Relaxed structures: TiRuPtAl

In TiRuPtAl, every Ru atom was replaced by Co, Cu or W. Each began in the structure of TiRuPtAl, and the atoms and the lattice relaxed within its symmetry.

TiRuPtAl (P4mm), relaxed in PBE (Quantum ESPRESSO):
{"group": "P4mm", "cell": {"a": 3.163, "c": 5.88}, "sites": [["Al", "1a", 0, 0, 0.4979], ["Pt", "1b", 0.5, 0.5, 0.7445], ["Ru", "1b", 0.5, 0.5, 0.2482], ["Ti", "1a", 0, 0, 0.0094]]}

TiRuPtAl (P4mm), relaxed in TPSS (VASP):
{"group": "P4mm", "cell": {"a": 3.144, "c": 5.856}, "sites": [["Al", "1a", 0, 0, 0.4973], ["Pt", "1b", 0.5, 0.5, 0.7454], ["Ru", "1b", 0.5, 0.5, 0.2484], ["Ti", "1a", 0, 0, 0.0089]]}

TiWPtAl (P4mm), unstable to distortion according to a learned potential, relaxed in PBE (Quantum ESPRESSO):
{"group": "P4mm", "cell": {"a": 3.205, "c": 6.047}, "sites": [["Al", "1a", 0, 0, 0.4999], ["Pt", "1b", 0.5, 0.5, 0.742], ["Ti", "1a", 0, 0, 0.0058], ["W", "1b", 0.5, 0.5, 0.2523]]}

TiWPtAl (P4mm), unstable to distortion according to a learned potential, relaxed in TPSS (VASP):
{"group": "P4mm", "cell": {"a": 3.178, "c": 6.027}, "sites": [["Al", "1a", 0, 0, 0.4993], ["Pt", "1b", 0.5, 0.5, 0.7431], ["Ti", "1a", 0, 0, 0.0057], ["W", "1b", 0.5, 0.5, 0.252]]}

TiCoPtAl (P4mm), held on the lattice of TiRuPtAl, spin-polarized, relaxed in PBEsol (VASP):
{"group": "P4mm", "cell": {"a": 3.128, "c": 5.823}, "sites": [["Al", "1a", 0, 0, 0.4898], ["Co", "1b", 0.5, 0.5, 0.2439], ["Pt", "1b", 0.5, 0.5, 0.7482], ["Ti", "1a", 0, 0, 0.0181]]}
